Tetragonal Y2CoTiO6 from first principles

Y2CoTiO6 was derived from Y2NiTiO6 (P4/mmm; itself made from LaTiO3 by substitution) by replacing Ni by Co.

Method
We optimised the atoms and lattice with plane-wave PBE in VASP, keeping the symmetry. For comparison we relaxed it with the machine-learned potential MACE-MPA-0.

Computing times, on virtual CPUs of a shared server
Method | k-points | One run
PBE (VASP) | 8×8×4 | 3.2 min on 4 CPUs
MACE-MPA-0 | n/a | under 1 s on 1 CPU
One run is the wall time to compute the 10-atom cell from scratch, at fixed geometry with those k-points, plus any analysis of its bands, orbitals and charges, which differs between methods.

A machine-learned potential finds that this structure, once disturbed, distorts and gains at least 286 meV per atom. The density of states is a broadened average over interpolated bands, and can be 20% or more from the value at the Fermi level itself. PBE often misses the gap of magnetic compounds like this one. Bulk Y2CoTiO6 was computed with parallel spins. At its relaxed geometry under PBE, one antiparallel start ends about 35 meV per magnetic atom higher, and no other order was tried.

Structure
The crystal is tetragonal (P4/mmm). Its primitive cell in fractional coordinates:
a, b, c = 3.837, 3.837, 7.573 Å; α, β, γ = 90°, 90°, 90°
O 0.5 0.5 0.7531
O 0 0.5 0
O 0.5 0 0
O 0.5 0.5 0.2469
O 0 0.5 0.5
O 0.5 0 0.5
Ti 0.5 0.5 0.5
Co 0.5 0.5 0
Y 0 0 0.7781
Y 0 0 0.2219

Properties
Property | PBE | MACE-MPA-0
Formation energy (eV/atom) | −2.624 | n/a
Spin moment per atom (μB) | 0.06 | n/a
Volume per atom (Å³) | 11.15 | 11.53
Density of states at E_F (states/eV per atom) | 0.17 | n/a

It has no band gap in PBE, and the states at the Fermi level are mainly Co d and Ti d.

Stability
At 0 K, MACE-MPA-0 finds it unstable, with imaginary vibration at the zone centre (down to 149i cm⁻¹).